Computed properties of SrZnAs (C2/m)

This crystal was modelled from CaZnP (C2/m) by replacing Ca by Sr, then replacing P by As.

How was it computed?
HSE06: hybrid DFT (our DFT code), gave the structure
r2SCAN: meta-GGA DFT (our DFT code), relaxed for itself
r2SCAN+SOC: meta-GGA DFT (our DFT code), relaxed for itself

Computing times, on virtual CPUs of a shared AMD EPYC server
Method | k-points | One run
HSE06 (our DFT code) | 7×7×4 | 46 s on 4 CPUs
r2SCAN (our DFT code) | 7×7×4 | 60 s on 1 CPU
r2SCAN+SOC (our DFT code) | 7×7×4 | 97 s on 2 CPUs
DD-PBE0 (our DFT code) | 4×4×3 | 59 s on 1 CPU
One run is the wall time to compute the 6-atom cell from scratch, at fixed geometry with those k-points, plus any analysis of its bands, orbitals and charges, which differs between methods. One run of DD-PBE0 (our DFT code) leaves out the run for its permittivity.

Where are the atoms?
The crystal is monoclinic (C2/m). Its primitive cell in JSON:
{"lattice_angstrom": [[-2.1987, -0.9262, 5.1798], [2.1987, -0.9262, 5.1798], [0.0, 6.7399, 0.0374]], "species": ["As", "As", "Sr", "Sr", "Zn", "Zn"], "fractional": [[0.1754, 0.1754, 0.7644], [0.8246, 0.8246, 0.2356], [0.1216, 0.1216, 0.284], [0.8784, 0.8784, 0.716], [0.3883, 0.3883, 0.0659], [0.6117, 0.6117, 0.9341]]}

What is known of its stability?
At 0 K, HSE06 finds no imaginary vibration at the zone centre.

What does the calculation predict?
Property | HSE06 | r2SCAN | r2SCAN+SOC
Band gap (eV) | 0.76 | 0.58 | 0.57
Formation energy (eV/atom) | −0.861 | −0.909 | −0.909
Volume per atom (Å³) | 25.61 | 25.33 | 25.32
Harmonic-mean electron mass (m_e) | n/a | 0.433 | 0.432
Harmonic-mean hole mass (m_e) | n/a | 0.65 | 0.67

In HSE06 the gap is indirect. All-electron LDA in the program FLEUR disagrees on the band gap, giving 0.31 eV. mBEEF in the program VASP has no result, as its relaxation didn't settle in 14 steps. The machine-learned potential SevenNet-0 has no result, as it relaxes the parent to another structure.